Relaxed structures: CdSe

Shear strain was applied to CdSe between [110] and [001]. The strain is the decrease of the right angle between them, in hundredths of a radian. Only the atoms relaxed in the strained cells.

CdSe (Fm-3m), relaxed in r2SCAN (VASP):
{"group": "Fm-3m", "cell": {"a": 5.691}, "sites": [["Cd", "4a", 0, 0, 0], ["Se", "4b", 0, 0, 0.5]]}

CdSe (Fm-3m), relaxed in WC (GPAW):
{"group": "Fm-3m", "cell": {"a": 5.628}, "sites": [["Cd", "4a", 0, 0, 0], ["Se", "4b", 0, 0, 0.5]]}

CdSe (Fm-3m), relaxed in MS-B86bl (VASP):
{"group": "Fm-3m", "cell": {"a": 5.715}, "sites": [["Cd", "4a", 0, 0, 0], ["Se", "4b", 0, 0, 0.5]]}

CdSe (Fm-3m), relaxed in rSCAN (GPAW):
{"group": "Fm-3m", "cell": {"a": 5.679}, "sites": [["Cd", "4a", 0, 0, 0], ["Se", "4b", 0, 0, 0.5]]}

CdSe (Fm-3m), relaxed in HSE06 (VASP):
{"group": "Fm-3m", "cell": {"a": 5.687}, "sites": [["Cd", "4a", 0, 0, 0], ["Se", "4b", 0, 0, 0.5]]}

CdSe (Fm-3m), relaxed in HSEsol (VASP):
{"group": "Fm-3m", "cell": {"a": 5.62}, "sites": [["Cd", "4a", 0, 0, 0], ["Se", "4b", 0, 0, 0.5]]}

CdSe (Fm-3m), +1.8% shear strain between [110] and [001], relaxed in r2SCAN (VASP):
{"group": "C2/m", "cell": {"a": 6.911, "b": 4.024, "c": 4.024, "beta": 124.58}, "sites": [["Cd", "2a", 0, 0, 0], ["Se", "2d", 0, 0.5, 0.5]]}

CdSe (Fm-3m), +1.8% shear strain between [110] and [001], relaxed in PBEsol (Quantum ESPRESSO):
{"group": "C2/m", "cell": {"a": 6.834, "b": 3.979, "c": 3.98, "beta": 124.58}, "sites": [["Cd", "2a", 0, 0, 0], ["Se", "2d", 0, 0.5, 0.5]]}

CdSe (Fm-3m), +1.8% shear strain between [110] and [001], relaxed in WC (GPAW):
{"group": "C2/m", "cell": {"a": 6.835, "b": 3.98, "c": 3.98, "beta": 124.58}, "sites": [["Cd", "2a", 0, 0, 0], ["Se", "2d", 0, 0.5, 0.5]]}

CdSe (Fm-3m), +1.8% shear strain between [110] and [001], relaxed in MS-B86bl (VASP):
{"group": "C2/m", "cell": {"a": 6.94, "b": 4.041, "c": 4.041, "beta": 124.58}, "sites": [["Cd", "2a", 0, 0, 0], ["Se", "2d", 0, 0.5, 0.5]]}

CdSe (Fm-3m), +1.8% shear strain between [110] and [001], relaxed in rSCAN (GPAW):
{"group": "C2/m", "cell": {"a": 6.897, "b": 4.016, "c": 4.016, "beta": 124.58}, "sites": [["Cd", "2a", 0, 0, 0], ["Se", "2d", 0, 0.5, 0.5]]}

CdSe (Fm-3m), +1.8% shear strain between [110] and [001], relaxed in HSE06 (VASP):
{"group": "C2/m", "cell": {"a": 6.906, "b": 4.021, "c": 4.022, "beta": 124.58}, "sites": [["Cd", "2a", 0, 0, 0], ["Se", "2d", 0, 0.5, 0.5]]}

CdSe (Fm-3m), +1.8% shear strain between [110] and [001], relaxed in HSEsol (VASP):
{"group": "C2/m", "cell": {"a": 6.825, "b": 3.974, "c": 3.974, "beta": 124.58}, "sites": [["Cd", "2a", 0, 0, 0], ["Se", "2d", 0, 0.5, 0.5]]}

CdSe (Fm-3m), +3.6% shear strain between [110] and [001], relaxed in r2SCAN (VASP):
{"group": "C2/m", "cell": {"a": 6.852, "b": 4.024, "c": 4.025, "beta": 123.88}, "sites": [["Cd", "2a", 0, 0, 0], ["Se", "2d", 0, 0.5, 0.5]]}

CdSe (Fm-3m), +3.6% shear strain between [110] and [001], relaxed in PBEsol (Quantum ESPRESSO):
{"group": "C2/m", "cell": {"a": 6.776, "b": 3.979, "c": 3.98, "beta": 123.88}, "sites": [["Cd", "2a", 0, 0, 0], ["Se", "2d", 0, 0.5, 0.5]]}

CdSe (Fm-3m), +3.6% shear strain between [110] and [001], relaxed in WC (GPAW):
{"group": "C2/m", "cell": {"a": 6.776, "b": 3.98, "c": 3.98, "beta": 123.88}, "sites": [["Cd", "2a", 0, 0, 0], ["Se", "2d", 0, 0.5, 0.5]]}

CdSe (Fm-3m), +3.6% shear strain between [110] and [001], relaxed in MS-B86bl (VASP):
{"group": "C2/m", "cell": {"a": 6.88, "b": 4.041, "c": 4.042, "beta": 123.88}, "sites": [["Cd", "2a", 0, 0, 0], ["Se", "2d", 0, 0.5, 0.5]]}

CdSe (Fm-3m), +3.6% shear strain between [110] and [001], relaxed in rSCAN (GPAW):
{"group": "C2/m", "cell": {"a": 6.838, "b": 4.016, "c": 4.016, "beta": 123.88}, "sites": [["Cd", "2a", 0, 0, 0], ["Se", "2d", 0, 0.5, 0.5]]}

CdSe (Fm-3m), +3.6% shear strain between [110] and [001], relaxed in HSE06 (VASP):
{"group": "C2/m", "cell": {"a": 6.847, "b": 4.021, "c": 4.022, "beta": 123.88}, "sites": [["Cd", "2a", 0, 0, 0], ["Se", "2d", 0, 0.5, 0.5]]}

CdSe (Fm-3m), +3.6% shear strain between [110] and [001], relaxed in HSEsol (VASP):
{"group": "C2/m", "cell": {"a": 6.767, "b": 3.974, "c": 3.975, "beta": 123.88}, "sites": [["Cd", "2a", 0, 0, 0], ["Se", "2d", 0, 0.5, 0.5]]}

CdSe (Fm-3m), +5.4% shear strain between [110] and [001], relaxed in r2SCAN (VASP):
{"group": "C2/m", "cell": {"a": 6.793, "b": 4.024, "c": 4.026, "beta": 123.19}, "sites": [["Cd", "2a", 0, 0, 0], ["Se", "2d", 0, 0.5, 0.5]]}

CdSe (Fm-3m), +5.4% shear strain between [110] and [001], relaxed in PBEsol (Quantum ESPRESSO):
{"group": "C2/m", "cell": {"a": 6.717, "b": 3.979, "c": 3.981, "beta": 123.19}, "sites": [["Cd", "2a", 0, 0, 0], ["Se", "2d", 0, 0.5, 0.5]]}

CdSe (Fm-3m), +5.4% shear strain between [110] and [001], relaxed in WC (GPAW):
{"group": "C2/m", "cell": {"a": 6.718, "b": 3.98, "c": 3.981, "beta": 123.19}, "sites": [["Cd", "2a", 0, 0, 0], ["Se", "2d", 0, 0.5, 0.5]]}

CdSe (Fm-3m), +5.4% shear strain between [110] and [001], relaxed in MS-B86bl (VASP):
{"group": "C2/m", "cell": {"a": 6.821, "b": 4.041, "c": 4.042, "beta": 123.19}, "sites": [["Cd", "2a", 0, 0, 0], ["Se", "2d", 0, 0.5, 0.5]]}

CdSe (Fm-3m), +5.4% shear strain between [110] and [001], relaxed in rSCAN (GPAW):
{"group": "C2/m", "cell": {"a": 6.779, "b": 4.016, "c": 4.017, "beta": 123.19}, "sites": [["Cd", "2a", 0, 0, 0], ["Se", "2d", 0, 0.5, 0.5]]}

CdSe (Fm-3m), +5.4% shear strain between [110] and [001], relaxed in HSE06 (VASP):
{"group": "C2/m", "cell": {"a": 6.788, "b": 4.021, "c": 4.023, "beta": 123.19}, "sites": [["Cd", "2a", 0, 0, 0], ["Se", "2d", 0, 0.5, 0.5]]}

CdSe (Fm-3m), +5.4% shear strain between [110] and [001], relaxed in HSEsol (VASP):
{"group": "C2/m", "cell": {"a": 6.709, "b": 3.974, "c": 3.976, "beta": 123.19}, "sites": [["Cd", "2a", 0, 0, 0], ["Se", "2d", 0, 0.5, 0.5]]}
